Relaxed structures: VRuNiGa

In VRuNiGa, one Ni atom in 8 was replaced by Mn or Fe. All runs used one cell of 32 atoms, in which the atoms and the lattice relaxed.

VRuNiGa (I-4m2), relaxed in PBEsol (our DFT code):
{"group": "I-4m2", "cell": {"a": 3.798, "c": 6.938}, "sites": [["Ga", "2b", 0, 0, 0.5], ["Ni", "2c", 0, 0.5, 0.25], ["Ru", "2d", 0, 0.5, 0.75], ["V", "2a", 0, 0, 0]]}

VRuNiGa (I-4m2), relaxed in vdW-DF3-opt1 (Quantum ESPRESSO):
{"group": "I-4m2", "cell": {"a": 3.802, "c": 6.96}, "sites": [["Ga", "2b", 0, 0, 0.5], ["Ni", "2c", 0, 0.5, 0.25], ["Ru", "2d", 0, 0.5, 0.75], ["V", "2a", 0, 0, 0]]}

Mn substituting for Ni in VRuNiGa (I-4m2), 1 in 8, relaxed in r2SCAN (our DFT code):
{"group": "I-4m2", "cell": {"a": 7.79, "c": 13.371}, "sites": [["Ga", "8i", 0, 0.2502, 0.629], ["Ga", "8i", 0, 0.2544, 0.1226], ["Mn", "2a", 0, 0, 0], ["Ni", "2b", 0, 0, 0.5], ["Ni", "4f", 0, 0.5, 0.0004], ["Ni", "8h", 0.2493, 0.2507, 0.25], ["Ru", "2c", 0, 0.5, 0.25], ["Ru", "2d", 0, 0.5, 0.75], ["Ru", "4e", 0, 0, 0.2436], ["Ru", "8g", 0.2439, 0.2439, 0.5], ["V", "8i", 0, 0.2448, 0.3729], ["V", "8i", 0, 0.2473, 0.8819]]}

Mn substituting for Ni in VRuNiGa (I-4m2), 1 in 8, relaxed in PBEsol (our DFT code):
{"group": "I-4m2", "cell": {"a": 7.717, "c": 13.46}, "sites": [["Ga", "8i", 0, 0.2509, 0.6288], ["Ga", "8i", 0, 0.2544, 0.123], ["Mn", "2a", 0, 0, 0], ["Ni", "2b", 0, 0, 0.5], ["Ni", "4f", 0, 0.5, 0.0005], ["Ni", "8h", 0.2495, 0.2505, 0.25], ["Ru", "2c", 0, 0.5, 0.25], ["Ru", "2d", 0, 0.5, 0.75], ["Ru", "4e", 0, 0, 0.2448], ["Ru", "8g", 0.244, 0.244, 0.5], ["V", "8i", 0, 0.2448, 0.3727], ["V", "8i", 0, 0.2464, 0.8825]]}

Mn substituting for Ni in VRuNiGa (I-4m2), 1 in 8, relaxed in vdW-DF3-opt1 (Quantum ESPRESSO):
{"group": "I-4m2", "cell": {"a": 7.72, "c": 13.523}, "sites": [["Ga", "8i", 0, 0.2511, 0.6289], ["Ga", "8i", 0, 0.2545, 0.123], ["Mn", "2a", 0, 0, 0], ["Ni", "2b", 0, 0, 0.5], ["Ni", "4f", 0, 0.5, 0.0004], ["Ni", "8h", 0.2495, 0.2505, 0.25], ["Ru", "2c", 0, 0.5, 0.25], ["Ru", "2d", 0, 0.5, 0.75], ["Ru", "4e", 0, 0, 0.245], ["Ru", "8g", 0.2439, 0.2439, 0.5], ["V", "8i", 0, 0.2448, 0.3727], ["V", "8i", 0, 0.246, 0.8826]]}

Fe substituting for Ni in VRuNiGa (I-4m2), 1 in 8, spin-polarized, relaxed in r2SCAN (our DFT code):
{"group": "I-4m2", "cell": {"a": 7.709, "c": 13.681}, "sites": [["Fe", "2a", 0, 0, 0], ["Ga", "8i", 0, 0.2496, 0.6268], ["Ga", "8i", 0, 0.2527, 0.1247], ["Ni", "2b", 0, 0, 0.5], ["Ni", "4f", 0, 0.5, 0.0003], ["Ni", "8h", 0.2495, 0.2505, 0.25], ["Ru", "2c", 0, 0.5, 0.25], ["Ru", "2d", 0, 0.5, 0.75], ["Ru", "4e", 0, 0, 0.2471], ["Ru", "8g", 0.2475, 0.2475, 0.5], ["V", "8i", 0, 0.2478, 0.3741], ["V", "8i", 0, 0.2504, 0.8767]]}

Fe substituting for Ni in VRuNiGa (I-4m2), 1 in 8, spin-polarized, relaxed in PBEsol (our DFT code):
{"group": "I-4m2", "cell": {"a": 7.668, "c": 13.615}, "sites": [["Fe", "2a", 0, 0, 0], ["Ga", "8i", 0, 0.2515, 0.6272], ["Ga", "8i", 0, 0.2525, 0.1237], ["Ni", "2b", 0, 0, 0.5], ["Ni", "4f", 0, 0.5, 0.5001], ["Ni", "8h", 0.2499, 0.2501, 0.25], ["Ru", "2c", 0, 0.5, 0.25], ["Ru", "2d", 0, 0.5, 0.75], ["Ru", "4e", 0, 0, 0.248], ["Ru", "8g", 0.2461, 0.2461, 0.5], ["V", "8i", 0, 0.2459, 0.8804], ["V", "8i", 0, 0.247, 0.3736]]}
